Relaxed structures: Pd3In7

In Pd3In7, one Pd atom in 12 was replaced by Ni, Pt or Au. All runs used one cell of 40 atoms, in which the atoms and the lattice relaxed.

Pd3In7 (Im-3m), relaxed in r2SCAN:
{"group": "Im-3m", "cell": {"a": 9.499}, "sites": [["In", "12d", 0, 0.25, 0.5], ["In", "16f", 0.1626, 0.1626, 0.1626], ["Pd", "12e", 0, 0, 0.3478]]}

Pd3In7 (Im-3m), relaxed in PBEsol:
{"group": "Im-3m", "cell": {"a": 9.43}, "sites": [["In", "12d", 0, 0.25, 0.5], ["In", "16f", 0.1627, 0.1627, 0.1627], ["Pd", "12e", 0, 0, 0.348]]}

Pd3In7 (Im-3m), relaxed in r2SCAN+rVV10:
{"group": "Im-3m", "cell": {"a": 9.449}, "sites": [["In", "12d", 0, 0.25, 0.5], ["In", "16f", 0.1626, 0.1626, 0.1626], ["Pd", "12e", 0, 0, 0.3477]]}

Pd3In7 (Im-3m), relaxed in HSE06:
{"group": "Im-3m", "cell": {"a": 9.504}, "sites": [["In", "12d", 0, 0.25, 0.5], ["In", "16f", 0.1625, 0.1625, 0.1625], ["Pd", "12e", 0, 0, 0.3482]]}

Pd3In7 (Im-3m), relaxed in HISS:
{"group": "Im-3m", "cell": {"a": 9.467}, "sites": [["In", "12d", 0, 0.25, 0.5], ["In", "16f", 0.1625, 0.1625, 0.1625], ["Pd", "12e", 0, 0, 0.3482]]}

Ni substituting for Pd in Pd3In7 (Im-3m), 1 in 12, relaxed in r2SCAN:
{"group": "P4mm", "cell": {"a": 9.48, "c": 9.462}, "sites": [["In", "2c", 0, 0.5, 0.25], ["In", "2c", 0, 0.5, 0.7502], ["In", "4d", 0.1594, 0.1594, 0.1684], ["In", "4d", 0.162, 0.162, 0.8382], ["In", "4d", 0.3369, 0.3369, 0.6629], ["In", "4d", 0.3377, 0.3377, 0.3375], ["In", "4e", 0, 0.2469, 0.4908], ["In", "4f", 0.2496, 0.5, 0.0002], ["Ni", "1a", 0, 0, 0.3516], ["Pd", "1a", 0, 0, 0.648], ["Pd", "1b", 0.5, 0.5, 0.1522], ["Pd", "1b", 0.5, 0.5, 0.8477], ["Pd", "4e", 0, 0.3467, 0.0017], ["Pd", "4f", 0.1515, 0.5, 0.5003]]}

Ni substituting for Pd in Pd3In7 (Im-3m), 1 in 12, relaxed in PBEsol:
{"group": "P4mm", "cell": {"a": 9.413, "c": 9.392}, "sites": [["In", "2c", 0, 0.5, 0.2499], ["In", "2c", 0, 0.5, 0.7502], ["In", "4d", 0.1595, 0.1595, 0.1683], ["In", "4d", 0.1622, 0.1622, 0.8379], ["In", "4d", 0.3368, 0.3368, 0.6629], ["In", "4d", 0.3375, 0.3375, 0.3372], ["In", "4e", 0, 0.2471, 0.4917], ["In", "4f", 0.2496, 0.5, 0.0002], ["Ni", "1a", 0, 0, 0.3516], ["Pd", "1a", 0, 0, 0.6479], ["Pd", "1b", 0.5, 0.5, 0.152], ["Pd", "1b", 0.5, 0.5, 0.8479], ["Pd", "4e", 0, 0.3469, 0.0015], ["Pd", "4f", 0.1513, 0.5, 0.5002]]}

Ni substituting for Pd in Pd3In7 (Im-3m), 1 in 12, relaxed in r2SCAN+rVV10:
{"group": "P4mm", "cell": {"a": 9.43, "c": 9.411}, "sites": [["In", "2c", 0, 0.5, 0.25], ["In", "2c", 0, 0.5, 0.7502], ["In", "4d", 0.1594, 0.1594, 0.1685], ["In", "4d", 0.162, 0.162, 0.8381], ["In", "4d", 0.3368, 0.3368, 0.6629], ["In", "4d", 0.3377, 0.3377, 0.3375], ["In", "4e", 0, 0.247, 0.4908], ["In", "4f", 0.2496, 0.5, 0.0002], ["Ni", "1a", 0, 0, 0.3515], ["Pd", "1a", 0, 0, 0.648], ["Pd", "1b", 0.5, 0.5, 0.1522], ["Pd", "1b", 0.5, 0.5, 0.8477], ["Pd", "4e", 0, 0.3467, 0.0017], ["Pd", "4f", 0.1515, 0.5, 0.5003]]}

Ni substituting for Pd in Pd3In7 (Im-3m), 1 in 12, relaxed in HSE06:
{"group": "P4mm", "cell": {"a": 9.483, "c": 9.469}, "sites": [["In", "2c", 0, 0.5, 0.25], ["In", "2c", 0, 0.5, 0.7501], ["In", "4d", 0.1594, 0.1594, 0.168], ["In", "4d", 0.162, 0.162, 0.8383], ["In", "4d", 0.3369, 0.3369, 0.6627], ["In", "4d", 0.3376, 0.3376, 0.3375], ["In", "4e", 0, 0.2469, 0.4915], ["In", "4f", 0.2497, 0.5, 0.0003], ["Ni", "1a", 0, 0, 0.3516], ["Pd", "1a", 0, 0, 0.648], ["Pd", "1b", 0.5, 0.5, 0.152], ["Pd", "1b", 0.5, 0.5, 0.8481], ["Pd", "4e", 0, 0.3472, 0.0016], ["Pd", "4f", 0.1512, 0.5, 0.5001]]}

Ni substituting for Pd in Pd3In7 (Im-3m), 1 in 12, relaxed in HISS:
{"group": "P4mm", "cell": {"a": 9.445, "c": 9.43}, "sites": [["In", "2c", 0, 0.5, 0.25], ["In", "2c", 0, 0.5, 0.7502], ["In", "4d", 0.1592, 0.1592, 0.1683], ["In", "4d", 0.162, 0.162, 0.8384], ["In", "4d", 0.3369, 0.3369, 0.6628], ["In", "4d", 0.3377, 0.3377, 0.3376], ["In", "4e", 0, 0.2467, 0.4906], ["In", "4f", 0.2497, 0.5, 0.0003], ["Ni", "1a", 0, 0, 0.3514], ["Pd", "1a", 0, 0, 0.6478], ["Pd", "1b", 0.5, 0.5, 0.1521], ["Pd", "1b", 0.5, 0.5, 0.8481], ["Pd", "4e", 0, 0.3471, 0.0018], ["Pd", "4f", 0.1512, 0.5, 0.5002]]}

Pt substituting for Pd in Pd3In7 (Im-3m), 1 in 12, relaxed in r2SCAN:
{"group": "P4mm", "cell": {"a": 9.5, "c": 9.499}, "sites": [["In", "2c", 0, 0.5, 0.2501], ["In", "2c", 0, 0.5, 0.7503], ["In", "4d", 0.1625, 0.1625, 0.8378], ["In", "4d", 0.1633, 0.1633, 0.1629], ["In", "4d", 0.3371, 0.3371, 0.6626], ["In", "4d", 0.3379, 0.3379, 0.3375], ["In", "4e", 0, 0.2502, 0.4989], ["In", "4f", 0.2499, 0.5, 0.9997], ["Pd", "1a", 0, 0, 0.653], ["Pd", "1b", 0.5, 0.5, 0.1516], ["Pd", "1b", 0.5, 0.5, 0.8476], ["Pd", "4e", 0, 0.3476, 0.0005], ["Pd", "4f", 0.1521, 0.5, 0.5002], ["Pt", "1a", 0, 0, 0.3463]]}

Pt substituting for Pd in Pd3In7 (Im-3m), 1 in 12, relaxed in PBEsol:
{"group": "P4mm", "cell": {"a": 9.433, "c": 9.43}, "sites": [["In", "2c", 0, 0.5, 0.2501], ["In", "2c", 0, 0.5, 0.7503], ["In", "4d", 0.1626, 0.1626, 0.8375], ["In", "4d", 0.1635, 0.1635, 0.1627], ["In", "4d", 0.3371, 0.3371, 0.6628], ["In", "4d", 0.3377, 0.3377, 0.3374], ["In", "4e", 0, 0.2503, 0.4993], ["In", "4f", 0.2499, 0.5, 0.9999], ["Pd", "1a", 0, 0, 0.6526], ["Pd", "1b", 0.5, 0.5, 0.1515], ["Pd", "1b", 0.5, 0.5, 0.848], ["Pd", "4e", 0, 0.3479, 0.0004], ["Pd", "4f", 0.152, 0.5, 0.5002], ["Pt", "1a", 0, 0, 0.3466]]}

Pt substituting for Pd in Pd3In7 (Im-3m), 1 in 12, relaxed in r2SCAN+rVV10:
{"group": "P4mm", "cell": {"a": 9.449, "c": 9.45}, "sites": [["In", "2c", 0, 0.5, 0.2501], ["In", "2c", 0, 0.5, 0.7502], ["In", "4d", 0.1625, 0.1625, 0.8377], ["In", "4d", 0.1634, 0.1634, 0.1628], ["In", "4d", 0.3371, 0.3371, 0.6626], ["In", "4d", 0.3378, 0.3378, 0.3375], ["In", "4e", 0, 0.2502, 0.4991], ["In", "4f", 0.2499, 0.5, 0.9997], ["Pd", "1a", 0, 0, 0.653], ["Pd", "1b", 0.5, 0.5, 0.1516], ["Pd", "1b", 0.5, 0.5, 0.8476], ["Pd", "4e", 0, 0.3476, 0.0005], ["Pd", "4f", 0.1522, 0.5, 0.5002], ["Pt", "1a", 0, 0, 0.3463]]}

Pt substituting for Pd in Pd3In7 (Im-3m), 1 in 12, relaxed in HSE06:
{"group": "P4mm", "cell": {"a": 9.504, "c": 9.502}, "sites": [["In", "2c", 0, 0.5, 0.2501], ["In", "2c", 0, 0.5, 0.7502], ["In", "4d", 0.1624, 0.1624, 0.838], ["In", "4d", 0.1631, 0.1631, 0.1632], ["In", "4d", 0.3371, 0.3371, 0.6625], ["In", "4d", 0.338, 0.338, 0.3375], ["In", "4e", 0, 0.2502, 0.4984], ["In", "4f", 0.2498, 0.5, 0.9998], ["Pd", "1a", 0, 0, 0.6526], ["Pd", "1b", 0.5, 0.5, 0.1511], ["Pd", "1b", 0.5, 0.5, 0.8479], ["Pd", "4e", 0, 0.348, 0.0006], ["Pd", "4f", 0.1518, 0.5, 0.5002], ["Pt", "1a", 0, 0, 0.3471]]}

Pt substituting for Pd in Pd3In7 (Im-3m), 1 in 12, relaxed in HISS:
{"group": "P4mm", "cell": {"a": 9.467, "c": 9.464}, "sites": [["In", "2c", 0, 0.5, 0.2501], ["In", "2c", 0, 0.5, 0.7502], ["In", "4d", 0.1623, 0.1623, 0.8383], ["In", "4d", 0.163, 0.163, 0.1634], ["In", "4d", 0.337, 0.337, 0.6624], ["In", "4d", 0.3381, 0.3381, 0.3375], ["In", "4e", 0, 0.2502, 0.498], ["In", "4f", 0.2498, 0.5, 0.9997], ["Pd", "1a", 0, 0, 0.6526], ["Pd", "1b", 0.5, 0.5, 0.1509], ["Pd", "1b", 0.5, 0.5, 0.8477], ["Pd", "4e", 0, 0.348, 0.0007], ["Pd", "4f", 0.1518, 0.5, 0.5002], ["Pt", "1a", 0, 0, 0.3472]]}

Au substituting for Pd in Pd3In7 (Im-3m), 1 in 12, relaxed in r2SCAN:
{"group": "P4mm", "cell": {"a": 9.517, "c": 9.525}, "sites": [["Au", "1a", 0, 0, 0.342], ["In", "2c", 0, 0.5, 0.25], ["In", "2c", 0, 0.5, 0.7512], ["In", "4d", 0.1624, 0.1624, 0.8357], ["In", "4d", 0.1669, 0.1669, 0.1575], ["In", "4d", 0.3379, 0.3379, 0.339], ["In", "4d", 0.3382, 0.3382, 0.6629], ["In", "4e", 0, 0.2534, 0.507], ["In", "4f", 0.2504, 0.5, 0.9998], ["Pd", "1a", 0, 0, 0.6487], ["Pd", "1b", 0.5, 0.5, 0.1527], ["Pd", "1b", 0.5, 0.5, 0.8488], ["Pd", "4e", 0, 0.348, 0.9994], ["Pd", "4f", 0.1524, 0.5, 0.5001]]}

Au substituting for Pd in Pd3In7 (Im-3m), 1 in 12, relaxed in PBEsol:
{"group": "P4mm", "cell": {"a": 9.449, "c": 9.455}, "sites": [["Au", "1a", 0, 0, 0.3429], ["In", "2c", 0, 0.5, 0.25], ["In", "2c", 0, 0.5, 0.751], ["In", "4d", 0.1625, 0.1625, 0.8356], ["In", "4d", 0.1669, 0.1669, 0.1578], ["In", "4d", 0.3378, 0.3378, 0.3388], ["In", "4d", 0.3381, 0.3381, 0.6631], ["In", "4e", 0, 0.2534, 0.5068], ["In", "4f", 0.2503, 0.5, 0.9998], ["Pd", "1a", 0, 0, 0.6487], ["Pd", "1b", 0.5, 0.5, 0.1525], ["Pd", "1b", 0.5, 0.5, 0.849], ["Pd", "4e", 0, 0.3483, 0.9992], ["Pd", "4f", 0.1522, 0.5, 0.5001]]}

Au substituting for Pd in Pd3In7 (Im-3m), 1 in 12, relaxed in r2SCAN+rVV10:
{"group": "P4mm", "cell": {"a": 9.465, "c": 9.475}, "sites": [["Au", "1a", 0, 0, 0.3423], ["In", "2c", 0, 0.5, 0.25], ["In", "2c", 0, 0.5, 0.751], ["In", "4d", 0.1625, 0.1625, 0.8357], ["In", "4d", 0.1669, 0.1669, 0.1578], ["In", "4d", 0.3378, 0.3378, 0.3389], ["In", "4d", 0.3381, 0.3381, 0.663], ["In", "4e", 0, 0.2533, 0.5069], ["In", "4f", 0.2503, 0.5, 0.9997], ["Pd", "1a", 0, 0, 0.6489], ["Pd", "1b", 0.5, 0.5, 0.1527], ["Pd", "1b", 0.5, 0.5, 0.8487], ["Pd", "4e", 0, 0.348, 0.9994], ["Pd", "4f", 0.1524, 0.5, 0.5001]]}

Au substituting for Pd in Pd3In7 (Im-3m), 1 in 12, relaxed in HSE06:
{"group": "P4mm", "cell": {"a": 9.522, "c": 9.528}, "sites": [["Au", "1a", 0, 0, 0.3433], ["In", "2c", 0, 0.5, 0.25], ["In", "2c", 0, 0.5, 0.7512], ["In", "4d", 0.1623, 0.1623, 0.8357], ["In", "4d", 0.1667, 0.1667, 0.1575], ["In", "4d", 0.338, 0.338, 0.339], ["In", "4d", 0.3383, 0.3383, 0.6628], ["In", "4e", 0, 0.2537, 0.507], ["In", "4f", 0.2504, 0.5, 0.9997], ["Pd", "1a", 0, 0, 0.648], ["Pd", "1b", 0.5, 0.5, 0.1523], ["Pd", "1b", 0.5, 0.5, 0.8492], ["Pd", "4e", 0, 0.3484, 0.9993], ["Pd", "4f", 0.152, 0.5, 0.5002]]}

Au substituting for Pd in Pd3In7 (Im-3m), 1 in 12, relaxed in HISS:
{"group": "P4mm", "cell": {"a": 9.486, "c": 9.486}, "sites": [["Au", "1a", 0, 0, 0.3435], ["In", "2c", 0, 0.5, 0.25], ["In", "2c", 0, 0.5, 0.7511], ["In", "4d", 0.1623, 0.1623, 0.8357], ["In", "4d", 0.1667, 0.1667, 0.1577], ["In", "4d", 0.338, 0.338, 0.3389], ["In", "4d", 0.3383, 0.3383, 0.6628], ["In", "4e", 0, 0.2536, 0.5071], ["In", "4f", 0.2503, 0.5, 0.9996], ["Pd", "1a", 0, 0, 0.6482], ["Pd", "1b", 0.5, 0.5, 0.1522], ["Pd", "1b", 0.5, 0.5, 0.849], ["Pd", "4e", 0, 0.3484, 0.9993], ["Pd", "4f", 0.152, 0.5, 0.5001]]}
